Relaxed structures: Ti3NbCN3

Films of Ti3NbCN3 with (010) faces were cut to different thicknesses. Each has the bulk's composition, and bare surfaces. Indices refer to the conventional cell of the ordered crystal (Cm). The in-plane lattice was held at the bulk's, and all atoms relaxed.

The (010) surface of Ti3NbCN3 (Cm), 4.5 Å film, relaxed in PBEsol:
24
Lattice="5.24 0 0 -1.7583 9.8732 0 0 0 16.0188" pbc="T T F"
C 4.348 1.243 6.442
N 2.623 3.726 6.543
N 0.878 6.176 6.537
N -0.882 8.586 6.541
Ti 0.958 2.498 6.662
Nb 4.352 4.892 6.651
Ti 2.602 7.447 6.658
Ti 0.802 9.84 6.664
Nb 5.198 0.042 8.009
N 1.769 1.242 8.009
Ti 3.514 2.444 8.009
N 0.047 3.656 8.009
Ti 1.724 4.973 8.009
C 3.463 6.204 8.009
Ti -0.011 7.402 8.009
N 1.694 8.636 8.009
Ti 0.958 2.498 9.357
Nb 4.352 4.892 9.368
Ti 2.602 7.447 9.36
Ti 0.802 9.84 9.355
N 2.623 3.726 9.476
N 0.878 6.176 9.482
N -0.882 8.586 9.478
C 4.348 1.243 9.577

The (010) surface of Ti3NbCN3 (Cm), 6.0 Å film, relaxed in PBEsol:
32
Lattice="5.24 0 0 -1.7583 9.8732 0 0 0 17.5282" pbc="T T F"
C 4.343 1.244 6.431
N -0.849 8.576 6.541
N 2.601 3.745 6.57
N 0.871 6.173 6.58
Ti 0.933 2.502 6.675
Nb -0.874 4.915 6.685
Ti 2.574 7.41 6.693
Ti 0.831 9.861 6.657
Nb 5.225 0.024 7.903
N 1.77 1.247 7.944
Ti 3.505 2.434 7.899
N 1.707 8.624 7.948
N 0.039 3.665 7.985
Ti 1.751 4.948 7.979
C 3.456 6.208 8
Ti -0.028 7.412 7.955
Ti 2.63 0.011 9.549
C 4.335 1.271 9.528
N -0.84 8.601 9.543
Ti 0.851 2.475 9.573
N 2.586 3.687 9.58
Nb 4.346 4.96 9.626
N 0.891 6.183 9.584
Ti 2.626 7.37 9.63
Ti 3.453 2.474 10.835
Nb -1.754 9.852 10.843
N 1.75 1.236 10.948
Ti 1.71 4.924 10.871
Ti 0.053 7.438 10.853
N 0.03 3.639 10.987
N 1.722 8.682 10.958
C 3.464 6.18 11.098

The (010) surface of Ti3NbCN3 (Cm), 7.5 Å film, relaxed in PBEsol:
40
Lattice="5.24 0 0 -1.7583 9.8732 0 0 0 19.0376" pbc="T T F"
C 4.327 1.247 6.457
N 2.596 3.728 6.544
N 0.888 6.185 6.556
N -0.846 8.581 6.555
Ti 0.947 2.512 6.695
Nb 4.36 4.902 6.655
Ti 2.565 7.422 6.69
Ti 0.82 9.863 6.707
Nb 5.212 0.037 7.881
Ti 3.507 2.454 7.919
Ti 1.748 4.949 7.921
Ti -0.033 7.404 7.918
N 1.772 1.249 8.001
N 0.042 3.664 7.996
C 3.46 6.199 7.974
N 1.702 8.624 7.997
Ti 2.634 0.006 9.519
C 4.356 1.255 9.519
Ti 0.88 2.444 9.519
N 2.61 3.695 9.519
Nb -0.868 4.936 9.519
N 0.889 6.171 9.519
Ti 2.602 7.377 9.519
N -0.866 8.6 9.519
N 1.772 1.249 11.037
N 0.042 3.664 11.041
N 1.702 8.624 11.041
Ti 3.507 2.454 11.119
Ti 1.748 4.949 11.117
C 3.46 6.199 11.064
Ti -0.033 7.404 11.119
Nb 5.212 0.037 11.156
Ti 0.947 2.512 12.342
Ti 2.565 7.422 12.348
Ti 0.82 9.863 12.33
Nb 4.36 4.902 12.382
N 2.596 3.728 12.493
N 0.888 6.185 12.482
N -0.846 8.581 12.483
C 4.327 1.247 12.581
